Computed properties of In2Al3As3Sb2 (R3m)

This crystal was derived from Ga2Al3As3Sb2 (R3m; itself made from AlAs by substitution) by replacing Ga by In.

The geometry is from PBEsol (VASP, 520 eV cutoff) under symmetry constraints. Single-point runs followed with the hybrid HSE03 (VASP). Values from the machine-learned potential MACE-MPA-0 follow a separate relaxation.

Computing times, on virtual CPUs of a shared server
Method | k-points | One run
PBEsol (VASP) | 7×7×2 | 4.9 min on 1 CPU
SCAN (VASP) | 7×7×2 | 16 min on 4 CPUs
HSE03 (VASP) | 4×4×1 | 6.6 min on 6 CPUs
MACE-MPA-0 | n/a | under 1 s on 1 CPU
One run is the wall time to compute the 10-atom cell from scratch, at fixed geometry with those k-points, plus any analysis of its bands, orbitals and charges, which differs between methods.

The crystal is trigonal (R3m). Its primitive cell in POSCAR format:
In2Al3As3Sb2
1.0
-4.2607 0 0
-2.1303 3.6899 0
2.1303 -1.2299 -17.4316
Al In As Sb
3 2 3 2
Direct
0.4043 0.4043 0.2129
0.7984 0.7984 0.3951
0.1925 0.1925 0.5775
0.0067 0.0067 0.0201
0.5973 0.5973 0.7918
0.3574 0.3574 0.0721
0.7512 0.7512 0.2535
0.1453 0.1453 0.436
0.5439 0.5439 0.6316
0.9531 0.9531 0.8594

Band gap (eV): PBEsol gives 0.00, HSE03 gives 0.21
Formation energy (eV/atom): PBEsol gives −0.202, MACE-MPA-0 gives −0.247
Volume per atom (Å³): PBEsol gives 27.40, MACE-MPA-0 gives 28.01
Bulk modulus (GPa): MACE-MPA-0 gives 52

It has no band gap in PBEsol.

At 0 K, MACE-MPA-0 finds no imaginary vibration in a supercell of 40 atoms.